Monoclinic Ba2SbSiAs from first principles

This crystal was modelled from Ba2SbSnP (P21/m) by replacing P by As, then replacing Sn by Si.

VASP relaxed the cell in r2SCAN, with PBE PAW potentials (Si, As, Sb, Ba_sv_GW), a 520 eV cutoff, Gaussian smearing of 0.1 eV. A copy was also relaxed with PBEsol (VASP) and the machine-learned potential PET-OMat-S.

Computing times, on virtual CPUs of a shared Intel Xeon server
Method | k-points | One run
r2SCAN (VASP) | 4×6×3 | not given
r2SCAN (GPAW) | 4×6×3 | 16 min on 8 CPUs
PBEsol (VASP) | 4×6×3 | not given
r2SCAN+rVV10 (VASP) | 4×6×3 | not given
TASK (VASP) | 4×6×3 | not given
HSE06 (VASP) | 4×8×4 | not given
PET-OMat-S | n/a | under 1 s on 1 CPU
One run is the wall time to compute the 10-atom cell from scratch, at fixed geometry with those k-points, plus any analysis of its bands, orbitals and charges, which differs between methods. HSE06 (VASP) takes its exact exchange from every second k-point along each axis.

In a related crystal, the density of states at E_F still moved on a denser k-mesh. The density of states is a broadened average over interpolated bands, and can be 20% or more from the value at the Fermi level itself.

The crystal is monoclinic (P21/m). Its primitive cell in POSCAR format:
Ba2SbSiAs
1.0
7.7309 0 0.3236
0 4.6036 0
-3.41 0 9.7897
As Si Sb Ba
2 2 2 4
Direct
0.8357 0.75 0.8098
0.1643 0.25 0.1902
0.5314 0.75 0.7934
0.4686 0.25 0.2066
0.6543 0.75 0.3073
0.3457 0.25 0.6927
0.2351 0.75 0.41
0.7649 0.25 0.59
0.2482 0.75 0.9759
0.7518 0.25 0.0241

Property | Method and value
Formation energy (eV/atom) | r2SCAN gives −0.929, PBEsol gives −0.781, PET-OMat-S gives −0.734
Volume per atom (Å³) | r2SCAN gives 35.35, PBEsol gives 33.72, PET-OMat-S gives 35.79
Bulk modulus (GPa) | PET-OMat-S gives 27
Density of states at E_F (states/eV per atom) | r2SCAN gives 0.16, PBEsol gives 0.20

It has no band gap in r2SCAN. It has none in HSE06 either.

At 0 K, PET-OMat-S finds no imaginary vibration in a supercell of 40 atoms.